Relaxed structures: PbSnO2

One point defect at a time was put into PbSnO2: O vacancy (site 3 of 4); Pb vacancy. The perfect cell has 32 atoms. Its lattice was held, and the atoms relaxed.

PbSnO2 (I-4m2), relaxed in rVV10:
{"group": "I-4m2", "cell": {"a": 7.943, "c": 10.013}, "sites": [["O", "2a", 0, 0, 0], ["O", "2b", 0, 0, 0.5], ["O", "4f", 0, 0.5, 0.0114], ["O", "8g", 0.241, 0.241, 0], ["Pb", "8i", 0, 0.2498, 0.6229], ["Sn", "8i", 0, 0.2489, 0.1137]]}

A neutral O vacancy (site 3 of 4) in PbSnO2 (I-4m2), 32-atom cell, relaxed in rVV10:
{"group": "P-4m2", "cell": {"a": 7.943, "c": 10.013}, "sites": [["O", "1a", 0, 0, 0], ["O", "1b", 0.5, 0.5, 0], ["O", "1d", 0, 0, 0.5], ["O", "2g", 0, 0.5, 0.0194], ["O", "2g", 0, 0.5, 0.4637], ["O", "4h", 0.2378, 0.2378, 0], ["O", "4i", 0.2866, 0.2866, 0.5], ["Pb", "4j", 0, 0.2572, 0.6216], ["Pb", "4k", 0.2479, 0.5, 0.8765], ["Sn", "4j", 0, 0.2464, 0.1148], ["Sn", "4k", 0.2415, 0.5, 0.3688]]}

A neutral Pb vacancy in PbSnO2 (I-4m2), 32-atom cell, relaxed in rVV10:
31
Lattice="5.6132 5.6201 0 -5.6201 5.6132 0 0 0 10.0134" pbc="T T T"
O -2.852 7.011 0.027
Sn 1.373 2.792 1.072
Sn -1.447 5.608 1.089
Pb 4.207 5.574 1.246
Pb 1.341 8.436 1.257
Pb -1.295 2.762 3.817
Pb 1.399 5.46 3.817
Sn -4.146 5.582 4.019
Sn -1.425 8.307 4.019
O -0.085 1.115 4.891
O 3.047 4.251 4.891
O -2.659 6.818 4.895
O -0.074 4.236 4.957
O -2.921 4.106 5.111
O 0.053 7.084 5.111
O 2.796 6.983 5.157
O 0.071 9.705 5.153
Sn 4.212 5.569 6.048
Sn 1.455 8.322 6.141
Pb -1.336 5.497 6.28
Pb -4.264 5.598 8.705
Pb -1.44 8.425 8.705
Sn -1.471 2.772 8.877
Sn 1.389 5.635 8.877
O -0.028 4.191 9.948
O -0.037 1.491 9.981
O -2.743 4.198 9.989
O 2.672 4.203 9.981
O -0.039 6.905 9.989
O 2.776 7.003 9.978
O -0.034 9.81 9.965
